SrCaV2O6 (P4/mmm)

The starting structure is that of SrVO3 (Pm-3m), with half of the Sr replaced by Ca in one ordered arrangement.

Structure relaxed by PBE in the program VASP. Relaxed separately: the machine-learned potential SevenNet-0.

Computing times, on virtual CPUs of a shared server
Method | k-points | One run
PBE (VASP) | 9×9×5 | 3.7 min on 4 CPUs
SevenNet-0 | n/a | under 1 s on 1 CPU
One run is the wall time to compute the 10-atom cell from scratch, at fixed geometry with those k-points, plus any analysis of its bands, orbitals and charges, which differs between methods.

A machine-learned potential finds that this structure, once disturbed, distorts and gains at least 27 meV per atom. The density of states is a broadened average over interpolated bands, and can be 20% or more from the value at the Fermi level itself. PBE often misses the gap of magnetic compounds like this one. The spins were started parallel, and another order may lie lower.

The crystal is tetragonal (P4/mmm). Its primitive cell in JSON:
{"lattice_angstrom": [[3.8374, 0.0, 0.0], [0.0, 3.8374, 0.0], [0.0, 0.0, 7.659]], "species": ["O", "O", "O", "O", "O", "O", "Ca", "V", "V", "Sr"], "fractional": [[0.0, 0.5, 0.2561], [0.5, 0.0, 0.2561], [0.5, 0.5, 0.0], [0.0, 0.5, 0.7439], [0.5, 0.0, 0.7439], [0.5, 0.5, 0.5], [0.0, 0.0, 0.5], [0.5, 0.5, 0.2541], [0.5, 0.5, 0.7459], [0.0, 0.0, 0.0]]}

At 0 K, SevenNet-0 finds it unstable, with imaginary vibration in a supercell of 40 atoms (down to 139i cm⁻¹).

Formation energy (eV/atom): PBE gives −2.749
Spin moment per atom (μB): PBE gives 0.07
Volume per atom (Å³): PBE gives 11.28, SevenNet-0 gives 11.68
Bulk modulus (GPa): SevenNet-0 gives 147
Density of states at E_F (states/eV per atom): PBE gives 0.33

It has no band gap in PBE, and the states at the Fermi level are mainly V d. With 12×12×6 k-points in place of 9×9×5, PBE converged to another spin state.